Relaxed structures: PtInAl

One point defect at a time was put into PtInAl: Pt vacancy; Al-on-Pt antisite. The perfect cell has 24 atoms. Its lattice was held, and the atoms relaxed.

A neutral Pt vacancy in PtInAl (F-43m), 24-atom cell, relaxed in PBEsol (VASP):
{"group": "F-43m", "cell": {"a": 12.313}, "sites": [["Al", "16e", 0.129, 0.129, 0.371], ["Al", "16e", 0.1344, 0.1344, 0.8656], ["In", "16e", 0.1104, 0.1104, 0.1104], ["In", "16e", 0.1227, 0.1227, 0.6227], ["Pt", "4b", 0, 0, 0.5], ["Pt", "24g", 0.0028, 0.25, 0.25]]}

A neutral Al-on-Pt antisite in PtInAl (F-43m), 24-atom cell, relaxed in PBEsol (VASP):
{"group": "F-43m", "cell": {"a": 12.313}, "sites": [["Al", "4a", 0, 0, 0], ["Al", "16e", 0.1254, 0.1254, 0.3746], ["Al", "16e", 0.1321, 0.1321, 0.8679], ["In", "16e", 0.1236, 0.1236, 0.6236], ["In", "16e", 0.1251, 0.1251, 0.1251], ["Pt", "4b", 0, 0, 0.5], ["Pt", "24g", 0.0003, 0.25, 0.75]]}
